Relaxed structures: InAlWO6

Biaxial strain was applied to InAlWO6 in the (0001) plane. Positive strain is tensile. The atoms and the rest of the lattice relaxed, so that the only stress is the imposed one.

InAlWO6 (P-31c), relaxed in SCAN+rVV10 (VASP):
{"group": "P-31c", "cell": {"a": 4.975, "c": 9.134}, "sites": [["Al", "2c", "1/3", "2/3", 0.25], ["In", "2b", 0, 0, 0], ["O", "12i", 0.004, 0.3606, 0.137], ["W", "2d", "1/3", "2/3", 0.75]]}

InAlWO6 (P-31c), relaxed in r2SCAN+D3(BJ)-ATM (our DFT code):
{"group": "P-31c", "cell": {"a": 4.976, "c": 9.158}, "sites": [["Al", "2c", "1/3", "2/3", 0.25], ["In", "2b", 0, 0, 0], ["O", "12i", 0.0029, 0.3602, 0.1372], ["W", "2d", "1/3", "2/3", 0.75]]}

InAlWO6 (P-31c), +1% biaxial strain in the (0001) plane, relaxed in r2SCAN (our DFT code):
{"group": "P-31c", "cell": {"a": 5.032, "c": 9.097}, "sites": [["Al", "2c", "1/3", "2/3", 0.25], ["In", "2b", 0, 0, 0], ["O", "12i", 0.0018, 0.3602, 0.1373], ["W", "2d", "1/3", "2/3", 0.75]]}

InAlWO6 (P-31c), +1% biaxial strain in the (0001) plane, relaxed in PBEsol (our DFT code):
{"group": "P-31c", "cell": {"a": 5.036, "c": 9.084}, "sites": [["Al", "2c", "1/3", "2/3", 0.25], ["In", "2b", 0, 0, 0], ["O", "12i", 0.0016, 0.3601, 0.1369], ["W", "2d", "1/3", "2/3", 0.75]]}

InAlWO6 (P-31c), +1% biaxial strain in the (0001) plane, relaxed in SCAN+rVV10 (VASP):
{"group": "P-31c", "cell": {"a": 5.025, "c": 9.045}, "sites": [["Al", "2c", "1/3", "2/3", 0.25], ["In", "2b", 0, 0, 0], ["O", "12i", 0.0031, 0.3608, 0.1368], ["W", "2d", "1/3", "2/3", 0.75]]}

InAlWO6 (P-31c), +1% biaxial strain in the (0001) plane, relaxed in r2SCAN+D3(BJ)-ATM (our DFT code):
{"group": "P-31c", "cell": {"a": 5.026, "c": 9.068}, "sites": [["Al", "2c", "1/3", "2/3", 0.25], ["In", "2b", 0, 0, 0], ["O", "12i", 0.0021, 0.3603, 0.1371], ["W", "2d", "1/3", "2/3", 0.75]]}

InAlWO6 (P-31c), +2% biaxial strain in the (0001) plane, relaxed in r2SCAN (our DFT code):
{"group": "P-31c", "cell": {"a": 5.082, "c": 9.011}, "sites": [["Al", "2c", "1/3", "2/3", 0.25], ["In", "2b", 0, 0, 0], ["O", "12i", 0.001, 0.3602, 0.1373], ["W", "2d", "1/3", "2/3", 0.75]]}

InAlWO6 (P-31c), +2% biaxial strain in the (0001) plane, relaxed in PBEsol (our DFT code):
{"group": "P-31c", "cell": {"a": 5.086, "c": 8.996}, "sites": [["Al", "2c", "1/3", "2/3", 0.25], ["In", "2b", 0, 0, 0], ["O", "12i", 0.0007, 0.3602, 0.1369], ["W", "2d", "1/3", "2/3", 0.75]]}

InAlWO6 (P-31c), +2% biaxial strain in the (0001) plane, relaxed in SCAN+rVV10 (VASP):
{"group": "P-31c", "cell": {"a": 5.075, "c": 8.963}, "sites": [["Al", "2c", "1/3", "2/3", 0.25], ["In", "2b", 0, 0, 0], ["O", "12i", 0.0022, 0.3608, 0.1368], ["W", "2d", "1/3", "2/3", 0.75]]}

InAlWO6 (P-31c), +2% biaxial strain in the (0001) plane, relaxed in r2SCAN+D3(BJ)-ATM (our DFT code):
{"group": "P-31c", "cell": {"a": 5.075, "c": 8.982}, "sites": [["Al", "2c", "1/3", "2/3", 0.25], ["In", "2b", 0, 0, 0], ["O", "12i", 0.0012, 0.3604, 0.137], ["W", "2d", "1/3", "2/3", 0.75]]}

InAlWO6 (P-31c), +3% biaxial strain in the (0001) plane, relaxed in r2SCAN (our DFT code):
{"group": "P-31c", "cell": {"a": 5.132, "c": 8.928}, "sites": [["Al", "2c", "1/3", "2/3", 0.25], ["In", "2b", 0, 0, 0], ["O", "12i", 0.0001, 0.3602, 0.1372], ["W", "2d", "1/3", "2/3", 0.75]]}

InAlWO6 (P-31c), +3% biaxial strain in the (0001) plane, relaxed in PBEsol (our DFT code):
{"group": "P-31c", "cell": {"a": 5.136, "c": 8.911}, "sites": [["Al", "2c", "1/3", "2/3", 0.25], ["In", "2b", 0, 0, 0], ["O", "12i", 0.0001, 0.3603, 0.6368], ["W", "2d", "1/3", "2/3", 0.75]]}

InAlWO6 (P-31c), +3% biaxial strain in the (0001) plane, relaxed in SCAN+rVV10 (VASP):
{"group": "P-31c", "cell": {"a": 5.125, "c": 8.873}, "sites": [["Al", "2c", "1/3", "2/3", 0.25], ["In", "2b", 0, 0, 0], ["O", "12i", 0.0014, 0.3608, 0.1367], ["W", "2d", "1/3", "2/3", 0.75]]}

InAlWO6 (P-31c), +3% biaxial strain in the (0001) plane, relaxed in r2SCAN+D3(BJ)-ATM (our DFT code):
{"group": "P-31c", "cell": {"a": 5.125, "c": 8.898}, "sites": [["Al", "2c", "1/3", "2/3", 0.25], ["In", "2b", 0, 0, 0], ["O", "12i", 0.0003, 0.3603, 0.1369], ["W", "2d", "1/3", "2/3", 0.75]]}

InAlWO6 (P-31c), +3% biaxial strain in the (0001) plane, other dimensions held, relaxed in r2SCAN (our DFT code):
{"group": "P-31c", "cell": {"a": 5.132, "c": 9.186}, "sites": [["Al", "2c", "1/3", "2/3", 0.25], ["In", "2b", 0, 0, 0], ["O", "12i", 0.0007, 0.3603, 0.639], ["W", "2d", "1/3", "2/3", 0.75]]}

InAlWO6 (P-31c), +3% biaxial strain in the (0001) plane, other dimensions held, relaxed in PBEsol (our DFT code):
{"group": "P-31c", "cell": {"a": 5.136, "c": 9.175}, "sites": [["Al", "2c", "1/3", "2/3", 0.25], ["In", "2b", 0, 0, 0], ["O", "12i", 0.0009, 0.3604, 0.6387], ["W", "2d", "1/3", "2/3", 0.75]]}

InAlWO6 (P-31c), +3% biaxial strain in the (0001) plane, other dimensions held, relaxed in SCAN+rVV10 (VASP):
{"group": "P-31c", "cell": {"a": 5.125, "c": 9.134}, "sites": [["Al", "2c", "1/3", "2/3", 0.25], ["In", "2b", 0, 0, 0], ["O", "12i", 0.0006, 0.3601, 0.1386], ["W", "2d", "1/3", "2/3", 0.75]]}

InAlWO6 (P-31c), +3% biaxial strain in the (0001) plane, other dimensions held, relaxed in r2SCAN+D3(BJ)-ATM (our DFT code):
{"group": "P-31c", "cell": {"a": 5.125, "c": 9.158}, "sites": [["Al", "2c", "1/3", "2/3", 0.25], ["In", "2b", 0, 0, 0], ["O", "12i", 0.0004, 0.3601, 0.6387], ["W", "2d", "1/3", "2/3", 0.75]]}
